Monoclinic Co2PdNiGe4 from first principles

The starting structure is that of NiGe (Pnma), with 1/2 of the Ni replaced by Co and 1/4 of the Ni replaced by Pd in one ordered arrangement.

Structure relaxed by PBEsol in a DFT program. Relaxed separately: the machine-learned potential PET-OMat-S and r2SCAN.

Computing times, on virtual CPUs of a shared Intel Xeon (Granite Rapids) server
Method | k-points | One run
PBEsol | 7×12×7 | 66 s on 8 CPUs
r2SCAN | 7×12×7 | 49 s on 8 CPUs
PET-OMat-S | n/a | under 1 s on 1 CPU
One run is the wall time to compute the 8-atom cell from scratch, at fixed geometry with those k-points, plus any analysis of its bands, orbitals and charges, which differs between methods.

The density of states is a broadened average over interpolated bands, and can be 20% or more from the value at the Fermi level itself. The properties listed below are for a state with no moment on Co or Ni.

Property | Method and value
Formation energy (eV/atom) | PBEsol gives −0.362, PET-OMat-S gives −0.286, r2SCAN gives −0.205
Bulk modulus (GPa) | PET-OMat-S gives 141
Density of states within 0.4 eV of E_F (states/eV per atom) | PBEsol gives 0.42, r2SCAN gives 0.36

At 0 K, PET-OMat-S finds no imaginary vibration in a supercell of 32 atoms.

The crystal is monoclinic (Pm). Its primitive cell in fractional coordinates:
a, b, c = 5.377, 3.377, 5.978 Å; α, β, γ = 90°, 90.49°, 90°
Co 0.0084 0 0.8032
Co 0.9972 0.5 0.1915
Ni 0.5038 0 0.6982
Ge 0.7112 0 0.0701
Ge 0.2969 0.5 0.9121
Ge 0.1681 0 0.4265
Ge 0.8198 0.5 0.5908
Pd 0.4946 0.5 0.3077